Computed properties of NaCuMgSnSe4 (I-4)

NaCuMgSnSe4 was modelled from AgCuHgSnSe4 (I-4) by replacing Ag by Na, then replacing Hg by Mg.

Method
Our DFT code relaxed the cell in r2SCAN, with our DFT code's soft PAW datasets, plane waves to 500 eV, Gaussian smearing of 0.02 eV. A copy was also relaxed with the hybrid HSE06 (our DFT code) and PBEsol (our DFT code).

Computing times, on virtual CPUs of a shared AMD EPYC server
Method | k-points | One run
r2SCAN (our DFT code) | 6×6×6 | 92 s on 1 CPU
PBEsol (our DFT code) | 6×6×6 | 57 s on 1 CPU
r2SCAN+D3(BJ) (GPAW) | 6×6×6 | not given
HSE06 (our DFT code) | 3×3×3 | 74 s on 1 CPU
HISS (our DFT code) | 3×3×3 | 82 s on 1 CPU
One run is the wall time to compute the 8-atom cell from scratch, at fixed geometry with those k-points, plus any analysis of its bands, orbitals and charges, which differs between methods. Semilocal runs correct the energies, forces and stresses of HSE06 (our DFT code) and HISS (our DFT code) for a coarse k-mesh, and a single run's time leaves them out.

The HSE06 k-mesh is coarse, which can put its gap about 0.05 eV off.

Structure
The crystal is tetragonal (I-4). Its primitive cell in extended XYZ format, in Å:
8
Lattice="2.8217 -6.819 0 7.3768 0.2105 0 -5.0992 3.3043 4.1882" pbc="T T T"
Cu 3.688 0.105 2.094
Se 5.405 -5.864 0.068
Se 3.753 -2.351 1.982
Se 2.461 0.767 4.12
Se -1.42 0.839 2.206
Na 0 0 0
Sn 1.411 -3.41 2.094
Mg 5.099 -3.304 0

Na has 4 Se at 2.75 Å; Mg has 4 Se at 2.58 Å; Cu has 4 Se at 2.46 Å.

Properties
Property | r2SCAN | HSE06 | PBEsol
Band gap (eV) | 0.71 | 1.57 | 0.37
Formation energy (eV/atom) | −0.792 | −0.793 | −0.626
Volume per atom (Å³) | 26.65 | 26.97 | 26.29
Bulk modulus (GPa) | n/a | n/a | 44
Harmonic-mean electron mass (m_e) | 0.151 | 0.183 | 0.083
Harmonic-mean hole mass (m_e) | 0.59 | 0.70 | 0.25

In r2SCAN the gap is direct; the valence edge is mainly Se p and Cu d. The hybrid HISS in our DFT code disagrees on the band gap, giving 2.12 eV.

Stability
At 0 K, r2SCAN finds no imaginary vibration at the zone centre.